Crystal record: Mg2GaIn3O8 (R3m)

Mg2GaIn3O8 was derived from Mg2GaAl3O8 (R3m; itself made from MgAl2O4 by substitution) by replacing Al by In.

Method
We optimised the atoms and lattice with plane-wave HSE06 in VASP, keeping the symmetry. We then ran LAK (VASP) on the result. For comparison we relaxed it with r2SCAN (VASP) and the machine-learned potential MACE-MPA-0.

Computing times, on virtual CPUs of a shared AMD EPYC server
Method | k-points | One run
HSE06 (VASP) | 2×2×2 | 9.5 min on 4 CPUs
r2SCAN (VASP) | 6×6×6 | 3.3 min on 4 CPUs
LAK (VASP) | 6×6×6 | 6.8 min on 2 CPUs
RS-DDH (VASP) | 3×3×3 | 3.7 min on 16 CPUs
MACE-MPA-0 | n/a | under 1 s on 1 CPU
One run is the wall time to compute the 14-atom cell from scratch, at fixed geometry with those k-points, plus any analysis of its bands, orbitals and charges, which differs between methods. One run of RS-DDH (VASP) leaves out the run for its permittivity. Semilocal runs correct the energies, forces and stresses of HSE06 (VASP) for a coarse k-mesh, and a single run's time leaves them out.

Optical values are for the mean permittivity over polarisations, from direct transitions, broadened by 0.1 eV or more, and lack excitons, local fields and phonons. They have a k-mesh of their own (10×10×10), which can leave them a few per cent off. For HSE06 they come from its own bands, often on a coarser mesh. The onset of absorption is not the band gap. In tests on known crystals, it was typically 23% too low in PBEsol and 8% too low in r2SCAN, but 9% too high with the hybrid HSE06. In tests on transparent crystals, the index at 589 nm was typically 11% too high in PBEsol and 6% too high in r2SCAN, and 3 or 4% off with the hybrid HSE06. The HSE06 k-mesh is coarse, which can put its gap about 0.1 eV off.

Structure
The crystal is trigonal, R3m (No. 160, hexagonal axes), with a = 6.240 Å, c = 14.966 Å. Its sites are O 9b (0.1571, 0.3141, 0.0835), 3a (0, 0, 0.2460), 3a (0, 0, 0.7501), 9b (0.5028, 0.0055, 0.2508); Mg 3a (0, 0, 0.3779), 3a (0, 0, 0.0033); In 9b (0.3285, 0.1643, 0.1659); Ga 3a (0, 0, 0.6219). In has 6 O at 2.13 to 2.20 Å; Ga has 4 O at 1.92 Å.

Properties
Band gap (eV): HSE06 gives 3.01, r2SCAN gives 2.00, LAK gives 2.32
Formation energy (eV/atom): HSE06 gives −2.018, r2SCAN gives −2.193, MACE-MPA-0 gives −2.061
Volume per atom (Å³): HSE06 gives 12.01, r2SCAN gives 12.06, MACE-MPA-0 gives 12.45
Onset of strong absorption (10 per μm), in eV: HSE06 gives 4.94, r2SCAN gives 3.90
Reflectance at 589 nm (%): HSE06 gives 8.6, r2SCAN gives 11.0
Refractive index at 589 nm: HSE06 gives 1.83, r2SCAN gives 2.00

In HSE06 the gap is direct; the valence edge is mainly O p; the conduction edge is mainly In s, O s and Ga s.

Stability
At 0 K, MACE-MPA-0 finds no imaginary vibration at the zone centre.